Computed properties of Zr5TiGa2C2 (Amm2)

Zr5TiGa2C2 was built from Ti3GaC (Cmcm) by replacing 83.3% of the Ti by Zr in an ordered pattern.

We optimised the atoms and lattice with plane-wave r2SCAN in our DFT code, keeping the symmetry. For comparison we relaxed it with the hybrid HSE06 (our DFT code), PBEsol (our DFT code) and the machine-learned potential SevenNet-l3i5.

Computing times, on virtual CPUs of a shared AMD EPYC server
Method | k-points | One run
r2SCAN (our DFT code) | 10×10×4 | 2.6 min on 1 CPU
r2SCAN (VASP) | 10×10×4 | not given
PBEsol (our DFT code) | 10×10×4 | 1.7 min on 1 CPU
r2SCAN+D3(BJ)-ATM (our DFT code) | 10×10×4 | 1.8 min on 1 CPU
HISS (our DFT code) | 10×10×4 | 98 s on 12 CPUs
HSE06 (our DFT code) | 10×10×4 | 1.7 min on 12 CPUs
SevenNet-l3i5 | n/a | under 1 s on 1 CPU
One run is the wall time to compute the 10-atom cell from scratch, at fixed geometry with those k-points, plus any analysis of its bands, orbitals and charges, which differs between methods.

The formation energy's elemental references include diamond-cubic C. HSE06 tends to make a metal's bands too wide and its moments too large, so a GGA is often nearer to measurement. The density of states is a broadened average over interpolated bands, and can be 20% or more from the value at the Fermi level itself.

data_Zr5TiGa2C2
_symmetry_space_group_name_H-M 'Amm2'
_symmetry_Int_Tables_number 38
_cell_length_a 8.803
_cell_length_b 3.383
_cell_length_c 11.583
_cell_angle_alpha 90
_cell_angle_beta 90
_cell_angle_gamma 90
loop_
_atom_site_label
_atom_site_fract_x
_atom_site_fract_y
_atom_site_fract_z
C1 0.259 0 0.0021
Ti1 0.5 0 0.0493
Zr1 0 0 0.951
Zr2 0.3051 0 0.3739
Zr3 0.2072 0 0.6291
Ga1 0.5 0 0.736
Ga2 0 0 0.2536

Method | Formation energy (eV/atom) | Volume per atom (Å³) | Bulk modulus (GPa) | Density of states within 0.4 eV of E_F (states/eV per atom)
r2SCAN | −0.786 | 17.25 | n/a | 0.65
HSE06 | −0.779 | 17.13 | n/a | 0.50
PBEsol | −0.721 | 16.77 | n/a | 0.71
SevenNet-l3i5 | −0.704 | 17.45 | 119 | n/a

It has no band gap in r2SCAN, and the states at the Fermi level are mainly Zr d. It has none in HISS or HSE06 either.

At 0 K, PBEsol finds no imaginary vibration at the zone centre. Its r2SCAN energy of mixing from Ti3GaC and Zr3GaC in the Cmcm structure is +23 meV/atom.